Relaxed structures: Ga2S3

In Ga2S3, every S atom was replaced by Se or Te. Each began in the structure of Ga2S3, and the atoms and the lattice relaxed within its symmetry.

Ga2S3 (Imm2), relaxed in r2SCAN (VASP):
{"group": "Imm2", "cell": {"a": 3.674, "b": 11.126, "c": 5.348}, "sites": [["Ga", "4d", 0, 0.1591, 0.9995], ["S", "2a", 0, 0, 0.2446], ["S", "4d", 0, 0.3344, 0.2342]]}

Ga2S3 (Imm2), relaxed in PBEsol (VASP):
{"group": "Imm2", "cell": {"a": 3.645, "b": 11.008, "c": 5.276}, "sites": [["Ga", "4d", 0, 0.3409, 0.9993], ["S", "2b", 0, 0.5, 0.7459], ["S", "4d", 0, 0.1614, 0.7717]]}

Ga2Se3 (Imm2), relaxed in LDA (Quantum ESPRESSO):
{"group": "Imm2", "cell": {"a": 3.787, "b": 11.362, "c": 5.436}, "sites": [["Ga", "4d", 0, 0.16, 0.0023], ["Se", "2a", 0, 0, 0.2697], ["Se", "4d", 0, 0.3462, 0.2189]]}

Ga2Te3 (Imm2), relaxed in LDA (Quantum ESPRESSO):
{"group": "Imm2", "cell": {"a": 4.098, "b": 12.273, "c": 5.847}, "sites": [["Ga", "4d", 0, 0.3385, 0.0023], ["Te", "2b", 0, 0.5, 0.2772], ["Te", "4d", 0, 0.1501, 0.2152]]}

Ga2Se3 (Imm2), held on the lattice of Ga2S3, relaxed in r2SCAN (VASP):
{"group": "Imm2", "cell": {"a": 3.674, "b": 11.124, "c": 5.349}, "sites": [["Ga", "4d", 0, 0.3405, 0.0032], ["Se", "2b", 0, 0.5, 0.2778], ["Se", "4d", 0, 0.151, 0.2139]]}

Ga2Se3 (Imm2), held on the lattice of Ga2S3, relaxed in PBEsol (VASP):
{"group": "Imm2", "cell": {"a": 3.646, "b": 11.011, "c": 5.279}, "sites": [["Ga", "4d", 0, 0.3401, 0.0042], ["Se", "2b", 0, 0.5, 0.2881], ["Se", "4d", 0, 0.1464, 0.2078]]}

Ga2Se3 (Imm2), held on the lattice of Ga2S3, relaxed in LDA (Quantum ESPRESSO):
{"group": "Imm2", "cell": {"a": 3.61, "b": 10.862, "c": 5.181}, "sites": [["Ga", "4d", 0, 0.3399, 0.0041], ["Se", "2b", 0, 0.5, 0.2925], ["Se", "4d", 0, 0.1449, 0.2057]]}
